Relaxed structures: Al32P20SiAs11

A second Si atom was put on As sites at different distances from the first, in Si-doped Al8P5As3. All runs used one cell of 64 atoms, in which the atoms and the lattice relaxed.

Al32P20SiAs11 (Cm), relaxed in r2SCAN:
{"group": "Cm", "cell": {"a": 13.595, "b": 15.62, "c": 12.907, "beta": 90.01}, "sites": [["Al", "2a", 0.1627, 0, 0.0034], ["Al", "2a", 0.1646, 0.5, 0.0045], ["Al", "2a", 0.1667, 0.5, 0.5001], ["Al", "2a", 0.1673, 0, 0.5011], ["Al", "2a", 0.3285, 0.5, 0.7508], ["Al", "2a", 0.3293, 0, 0.748], ["Al", "2a", 0.3296, 0.5, 0.251], ["Al", "2a", 0.3298, 0, 0.2514], ["Al", "4b", 0.0863, 0.1247, 0.7529], ["Al", "4b", 0.0864, 0.3745, 0.2531], ["Al", "4b", 0.0869, 0.376, 0.7529], ["Al", "4b", 0.0871, 0.1254, 0.253], ["Al", "4b", 0.1624, 0.25, 0.5042], ["Al", "4b", 0.1677, 0.2509, 0.0005], ["Al", "4b", 0.3292, 0.2501, 0.2481], ["Al", "4b", 0.3301, 0.2509, 0.7515], ["Al", "4b", 0.4183, 0.1226, 0.4965], ["Al", "4b", 0.4186, 0.3776, 0.4956], ["Al", "4b", 0.4188, 0.1283, 0.9962], ["Al", "4b", 0.4196, 0.375, 0.9965], ["As", "2a", 0.3315, 0, 0.937], ["As", "4b", 0.3309, 0.2499, 0.437], ["As", "4b", 0.4178, 0.125, 0.1861], ["As", "4b", 0.4179, 0.1253, 0.6866], ["As", "4b", 0.4182, 0.3753, 0.685], ["As", "4b", 0.4187, 0.3748, 0.1868], ["P", "2a", 0.1646, 0.5, 0.1904], ["P", "2a", 0.1654, 0.5, 0.6847], ["P", "2a", 0.1656, 0, 0.6866], ["P", "2a", 0.1659, 0, 0.1889], ["P", "2a", 0.3318, 0.5, 0.436], ["P", "2a", 0.332, 0, 0.4365], ["P", "4b", 0.0839, 0.3747, 0.938], ["P", "4b", 0.0841, 0.3752, 0.438], ["P", "4b", 0.0849, 0.1244, 0.438], ["P", "4b", 0.0859, 0.1261, 0.938], ["P", "4b", 0.1657, 0.2502, 0.6895], ["P", "4b", 0.1657, 0.2502, 0.1862], ["P", "4b", 0.3325, 0.2512, 0.9363], ["Si", "2a", 0.3298, 0.5, 0.9364]]}

Al32P20SiAs11 (Cm), relaxed in PBEsol:
{"group": "Cm", "cell": {"a": 13.58, "b": 15.596, "c": 12.882, "beta": 90.02}, "sites": [["Al", "2a", 0.1623, 0, 0.0037], ["Al", "2a", 0.1644, 0.5, 0.0049], ["Al", "2a", 0.1667, 0.5, 0.4999], ["Al", "2a", 0.1673, 0, 0.5012], ["Al", "2a", 0.3283, 0.5, 0.751], ["Al", "2a", 0.3291, 0, 0.7478], ["Al", "2a", 0.3294, 0.5, 0.2507], ["Al", "2a", 0.3296, 0, 0.2514], ["Al", "4b", 0.0865, 0.1246, 0.7532], ["Al", "4b", 0.0866, 0.3744, 0.2534], ["Al", "4b", 0.0873, 0.3761, 0.7532], ["Al", "4b", 0.0873, 0.1255, 0.2532], ["Al", "4b", 0.1621, 0.25, 0.5047], ["Al", "4b", 0.1679, 0.251, 0.0003], ["Al", "4b", 0.329, 0.2502, 0.2479], ["Al", "4b", 0.33, 0.251, 0.7515], ["Al", "4b", 0.4184, 0.1225, 0.4963], ["Al", "4b", 0.4187, 0.3777, 0.4951], ["Al", "4b", 0.4188, 0.1285, 0.9958], ["Al", "4b", 0.4196, 0.3751, 0.9959], ["As", "2a", 0.3312, 0, 0.9371], ["As", "4b", 0.3305, 0.2499, 0.4371], ["As", "4b", 0.418, 0.125, 0.186], ["As", "4b", 0.4181, 0.1254, 0.6866], ["As", "4b", 0.4183, 0.3754, 0.6849], ["As", "4b", 0.4189, 0.3748, 0.1865], ["P", "2a", 0.1644, 0.5, 0.1906], ["P", "2a", 0.1654, 0.5, 0.6844], ["P", "2a", 0.1654, 0, 0.6865], ["P", "2a", 0.1657, 0, 0.1891], ["P", "2a", 0.3316, 0.5, 0.4357], ["P", "2a", 0.3318, 0, 0.4365], ["P", "4b", 0.0841, 0.3748, 0.9382], ["P", "4b", 0.0842, 0.3751, 0.4382], ["P", "4b", 0.0851, 0.1244, 0.4381], ["P", "4b", 0.0861, 0.1262, 0.9382], ["P", "4b", 0.1655, 0.2502, 0.1859], ["P", "4b", 0.1655, 0.2502, 0.6898], ["P", "4b", 0.3325, 0.2513, 0.9364], ["Si", "2a", 0.3295, 0.5, 0.9368]]}

Al16P10SiAs5 (P1), close pair, relaxed in r2SCAN:
64
Lattice="0.0523 -7.8575 6.8186 0.1476 -7.838 -6.7961 12.7826 -0.1633 -0.09" pbc="T T T"
P 2.536 -7.975 -4.564
Al 6.487 -7.918 -4.578
P 8.879 -7.932 -4.589
Al 0.165 -7.85 -4.553
Al 3.135 -11.993 -2.388
P 12.066 -11.779 -2.373
Al 9.65 -7.915 -2.356
As 12.085 -7.948 -2.352
Al 3.281 -4.064 -2.382
As 5.633 -11.905 -2.313
Al 9.699 -11.787 -2.344
Al 3.315 -7.971 -2.337
P 5.69 -7.942 -2.325
As 5.712 -4.013 -2.337
Al 9.687 -3.978 -2.35
P 12.064 -4.003 -2.332
Si 2.237 -14.044 -1.275
As 2.509 -9.958 -1.175
Al 6.413 -9.88 -1.152
As 2.482 -6.001 -1.171
Al 6.44 -6.017 -1.152
As 8.879 -5.947 -1.157
Al 12.826 -5.944 -1.192
As 2.505 -2.124 -1.18
Al 6.439 -1.983 -1.169
As 8.923 -1.961 -1.196
Al 6.498 -13.863 -1.138
As 8.959 -13.763 -1.12
As 8.862 -9.858 -1.132
Al 12.861 -9.921 -1.145
Al 12.62 -13.586 -1.031
Al 0.074 -1.956 -1.037
Al 3.214 -13.896 1.062
P 5.663 -13.852 1.086
Al 3.371 -9.941 1.107
P 5.752 -9.887 1.126
P 12.116 -9.937 1.116
Al 3.329 -5.98 1.115
P 5.712 -6.007 1.111
Al 9.701 -5.984 1.143
P 12.077 -6.016 1.062
Al 3.274 -2.059 1.118
P 5.655 -2.056 1.093
P 12.006 -2.132 1.1
Al 9.625 -2.049 1.138
Al 9.732 -13.806 1.203
P 12.104 -13.838 1.224
Al 9.736 -9.885 1.164
P 2.578 -7.972 2.133
P 2.419 -4.016 2.145
P 2.532 -11.884 2.205
Al 6.533 -11.887 2.161
P 8.919 -11.846 2.242
Al 0.21 -7.793 2.226
Al 6.435 -4.024 2.198
P 8.821 -4.02 2.208
Al 6.551 -7.936 2.272
P 8.976 -7.924 2.307
Al 0.044 -3.916 2.28
Al 0.16 -11.704 2.35
Al 3.284 -8.013 4.393
P 5.668 -7.953 4.481
Si 12.549 -7.866 4.54
Al 9.869 -7.788 4.54

Al16P10SiAs5 (P1), close pair, relaxed in PBEsol:
64
Lattice="0.0556 -7.8488 6.8105 0.163 -7.8265 -6.7847 12.7322 -0.1789 -0.1015" pbc="T T T"
P 2.55 -7.976 -4.569
Al 6.463 -7.908 -4.58
P 8.849 -7.93 -4.591
Al 0.187 -7.845 -4.547
Al 3.105 -12.029 -2.385
P 12.033 -11.751 -2.388
Al 9.617 -7.909 -2.362
As 12.052 -7.945 -2.36
Al 3.28 -4.083 -2.393
Al 9.65 -3.971 -2.352
As 5.607 -11.905 -2.31
Al 9.671 -11.763 -2.348
Al 3.31 -7.981 -2.341
P 5.678 -7.938 -2.328
As 5.709 -4.01 -2.339
P 12.023 -3.999 -2.341
Si 2.165 -14.064 -1.289
As 2.52 -9.975 -1.18
Al 6.381 -9.877 -1.155
As 2.481 -6.013 -1.172
Al 6.418 -6.018 -1.153
As 8.855 -5.942 -1.157
Al 12.779 -5.937 -1.2
As 2.5 -2.144 -1.19
Al 6.427 -1.975 -1.175
As 8.912 -1.939 -1.21
Al 6.498 -13.853 -1.138
As 8.963 -13.749 -1.122
Al 12.828 -9.91 -1.14
As 8.829 -9.844 -1.128
Al 12.493 -13.57 -1.033
Al 0.072 -1.95 -1.02
Al 3.191 -13.893 1.023
P 5.638 -13.844 1.073
Al 3.379 -9.942 1.1
P 5.752 -9.875 1.129
P 12.078 -9.937 1.114
Al 3.331 -5.984 1.111
P 5.707 -6.015 1.111
Al 9.665 -5.989 1.144
P 12.035 -6.024 1.052
P 11.953 -2.151 1.096
Al 3.272 -2.065 1.106
P 5.646 -2.064 1.082
Al 9.578 -2.056 1.131
Al 9.709 -13.796 1.21
P 12.075 -13.837 1.237
Al 9.704 -9.877 1.165
Al 6.512 -11.886 2.145
P 2.578 -7.976 2.116
P 2.421 -4.022 2.129
P 2.542 -11.886 2.186
P 8.891 -11.837 2.235
Al 0.22 -7.776 2.22
Al 6.406 -4.028 2.196
P 8.784 -4.026 2.197
Al 6.551 -7.931 2.281
P 8.971 -7.922 2.326
Al 0.054 -3.914 2.277
Al 0.181 -11.68 2.352
Al 3.26 -8.015 4.379
P 5.642 -7.946 4.473
Al 9.922 -7.767 4.54
Si 12.599 -7.847 4.541

Al16P10SiAs5 (P1), middle pair, relaxed in r2SCAN:
64
Lattice="0.0004 -7.773 6.8025 0.0061 -7.7882 -6.82 12.9399 -0.0053 -0.0053" pbc="T T T"
Al 0.048 -7.783 -4.603
P 2.446 -7.794 -4.579
Al 6.499 -7.79 -4.551
P 8.89 -7.79 -4.567
Al 3.289 -7.724 -2.359
Al 3.24 -3.945 -2.374
Al 3.22 -11.658 -2.337
As 5.657 -11.671 -2.319
Al 9.737 -11.687 -2.326
P 12.126 -11.684 -2.302
P 5.671 -7.787 -2.313
Al 9.678 -7.785 -2.34
As 12.114 -7.775 -2.318
As 5.67 -3.894 -2.326
Al 9.714 -3.883 -2.325
P 12.093 -3.877 -2.301
Al 6.421 -13.66 -1.125
As 2.416 -13.62 -1.125
As 8.869 -13.628 -1.131
Al 12.896 -13.618 -1.118
Al 12.893 -9.764 -1.127
As 2.41 -9.687 -1.126
Al 6.436 -9.691 -1.122
As 8.889 -9.737 -1.124
Al 6.429 -5.879 -1.111
Si 2.383 -5.848 -1.078
As 8.882 -5.837 -1.117
Al 12.913 -5.782 -1.103
As 2.401 -2.01 -1.115
Al 12.887 -1.972 -1.11
Al 6.416 -1.911 -1.105
As 8.86 -1.949 -1.11
P 5.67 -13.627 1.132
P 12.14 -13.601 1.142
P 5.67 -9.721 1.129
P 12.142 -9.734 1.121
P 12.114 -5.836 1.145
P 5.661 -1.939 1.15
Al 3.28 -13.614 1.159
Al 9.75 -13.624 1.153
Al 3.283 -9.718 1.165
Al 9.752 -9.712 1.171
Al 9.734 -5.851 1.187
Al 3.296 -5.816 1.166
P 5.686 -5.838 1.151
Al 3.271 -1.963 1.183
P 12.137 -1.962 1.154
Al 9.746 -1.943 1.173
P 2.406 -11.671 2.221
Al 6.538 -11.674 2.187
P 8.925 -11.673 2.239
Al 0.06 -7.782 2.226
P 2.459 -7.78 2.245
Al 6.533 -3.889 2.213
Al 0.004 -11.659 2.272
Al 6.483 -7.785 2.266
P 8.862 -7.791 2.254
Al 0.005 -3.906 2.28
P 2.405 -3.891 2.273
P 8.921 -3.888 2.263
Al 3.256 -7.793 4.476
P 5.639 -7.781 4.508
Al 9.721 -7.782 4.469
Si 12.122 -7.774 4.476

Al16P10SiAs5 (P1), middle pair, relaxed in PBEsol:
64
Lattice="0.0022 -7.7615 6.7924 0.0055 -7.7738 -6.8066 12.9193 -0.0062 -0.0031" pbc="T T T"
Al 0.053 -7.769 -4.596
P 2.444 -7.781 -4.568
P 8.874 -7.776 -4.561
Al 6.489 -7.777 -4.539
Al 3.229 -3.945 -2.364
As 5.649 -11.653 -2.315
Al 9.724 -11.669 -2.322
P 12.109 -11.668 -2.295
Al 3.213 -11.639 -2.332
P 5.662 -7.776 -2.307
Al 9.659 -7.771 -2.337
As 12.094 -7.762 -2.313
Al 3.283 -7.708 -2.35
As 5.661 -3.887 -2.322
Al 9.698 -3.874 -2.323
P 12.072 -3.872 -2.294
As 2.409 -13.596 -1.117
Al 6.405 -13.641 -1.116
As 8.853 -13.608 -1.125
Al 12.869 -13.598 -1.112
Al 12.87 -9.751 -1.122
As 2.406 -9.669 -1.123
Al 6.423 -9.675 -1.114
As 8.875 -9.722 -1.115
Al 6.413 -5.872 -1.105
Si 2.379 -5.838 -1.074
As 8.866 -5.825 -1.11
Al 12.891 -5.769 -1.099
As 2.398 -2.004 -1.11
Al 12.863 -1.966 -1.107
Al 6.399 -1.907 -1.098
As 8.843 -1.941 -1.106
P 5.662 -13.606 1.138
P 12.124 -13.579 1.147
P 5.661 -9.708 1.134
P 12.127 -9.717 1.126
P 12.096 -5.83 1.145
Al 3.278 -13.59 1.167
Al 9.74 -13.603 1.155
Al 3.28 -9.706 1.169
Al 9.743 -9.694 1.175
Al 3.298 -5.806 1.165
P 5.681 -5.829 1.156
Al 9.72 -5.844 1.19
Al 3.268 -1.962 1.185
P 12.122 -1.962 1.157
P 5.652 -1.937 1.154
Al 9.738 -1.938 1.172
Al 6.535 -11.655 2.184
P 8.916 -11.654 2.234
P 2.399 -11.65 2.22
Al 0.068 -7.766 2.219
P 2.459 -7.764 2.239
Al 6.531 -3.882 2.208
Al 0.005 -11.638 2.273
Al 6.47 -7.775 2.266
P 8.844 -7.779 2.25
Al 0.006 -3.903 2.274
P 2.399 -3.888 2.265
P 8.913 -3.881 2.258
Al 3.247 -7.784 4.471
P 5.627 -7.771 4.502
Al 9.71 -7.769 4.456
Si 12.108 -7.766 4.467

Al16P10SiAs5 (Cc), far pair, relaxed in r2SCAN:
{"group": "Cc", "cell": {"a": 13.625, "b": 15.612, "c": 12.899, "beta": 90.14}, "sites": [["Al", "4a", 0.0377, 0.1251, 0.0035], ["Al", "4a", 0.0392, 0.3753, 0.5043], ["Al", "4a", 0.0425, 0.376, 0.0003], ["Al", "4a", 0.0429, 0.1261, 0.5005], ["Al", "4a", 0.2038, 0.3751, 0.2508], ["Al", "4a", 0.204, 0.1251, 0.7478], ["Al", "4a", 0.2042, 0.3754, 0.7511], ["Al", "4a", 0.2048, 0.1256, 0.2515], ["Al", "4a", 0.2933, 0.003, 0.4963], ["Al", "4a", 0.2939, 0.253, 0.9957], ["Al", "4a", 0.2946, 0.2494, 0.4956], ["Al", "4a", 0.2952, 0.499, 0.9951], ["Al", "4a", 0.4613, 0.2503, 0.2532], ["Al", "4a", 0.4614, 0.0007, 0.7534], ["Al", "4a", 0.4619, 0.4999, 0.2527], ["Al", "4a", 0.4619, 0.2493, 0.7529], ["As", "4a", 0.206, 0.1251, 0.937], ["As", "4a", 0.2927, 0.0002, 0.1864], ["As", "4a", 0.293, 0.2504, 0.1854], ["As", "4a", 0.2933, 0.2501, 0.6864], ["As", "4a", 0.2934, 0.4999, 0.1858], ["P", "4a", 0.0396, 0.3752, 0.6904], ["P", "4a", 0.0405, 0.3752, 0.1857], ["P", "4a", 0.0405, 0.1251, 0.6864], ["P", "4a", 0.0409, 0.1253, 0.189], ["P", "4a", 0.207, 0.3758, 0.9361], ["P", "4a", 0.2072, 0.1259, 0.4364], ["P", "4a", 0.458, 0.0004, 0.4384], ["P", "4a", 0.4588, 0.2504, 0.938], ["P", "4a", 0.4606, 0.249, 0.4383], ["P", "4a", 0.4612, 0.4987, 0.9379], ["Si", "4a", 0.2048, 0.3753, 0.438]]}

Al16P10SiAs5 (Cc), far pair, relaxed in PBEsol:
{"group": "Cc", "cell": {"a": 13.61, "b": 15.583, "c": 12.873, "beta": 90.17}, "sites": [["Al", "4a", 0.0374, 0.1251, 0.0038], ["Al", "4a", 0.039, 0.3753, 0.5049], ["Al", "4a", 0.0427, 0.3762, 0.0001], ["Al", "4a", 0.0431, 0.1263, 0.5005], ["Al", "4a", 0.2035, 0.3752, 0.2511], ["Al", "4a", 0.2037, 0.1252, 0.7476], ["Al", "4a", 0.2041, 0.3755, 0.7509], ["Al", "4a", 0.2047, 0.1258, 0.2515], ["Al", "4a", 0.2933, 0.0032, 0.496], ["Al", "4a", 0.294, 0.2533, 0.9951], ["Al", "4a", 0.2948, 0.2495, 0.495], ["Al", "4a", 0.2954, 0.4991, 0.9945], ["Al", "4a", 0.4613, 0.2504, 0.2535], ["Al", "4a", 0.4616, 0.0009, 0.7537], ["Al", "4a", 0.4619, 0.4999, 0.2528], ["Al", "4a", 0.4622, 0.2492, 0.753], ["As", "4a", 0.2058, 0.1252, 0.9371], ["As", "4a", 0.293, 0.0002, 0.1864], ["As", "4a", 0.2932, 0.2506, 0.1853], ["As", "4a", 0.2936, 0.4996, 0.1854], ["As", "4a", 0.2936, 0.2501, 0.6861], ["P", "4a", 0.0393, 0.3752, 0.6908], ["P", "4a", 0.0403, 0.1252, 0.6862], ["P", "4a", 0.0405, 0.3752, 0.1854], ["P", "4a", 0.0408, 0.1253, 0.1893], ["P", "4a", 0.207, 0.3761, 0.9359], ["P", "4a", 0.2071, 0.1261, 0.4364], ["P", "4a", 0.4581, 0.0002, 0.4387], ["P", "4a", 0.459, 0.2503, 0.9381], ["P", "4a", 0.4607, 0.2489, 0.4385], ["P", "4a", 0.4614, 0.4985, 0.938], ["Si", "4a", 0.2044, 0.3753, 0.4383]]}
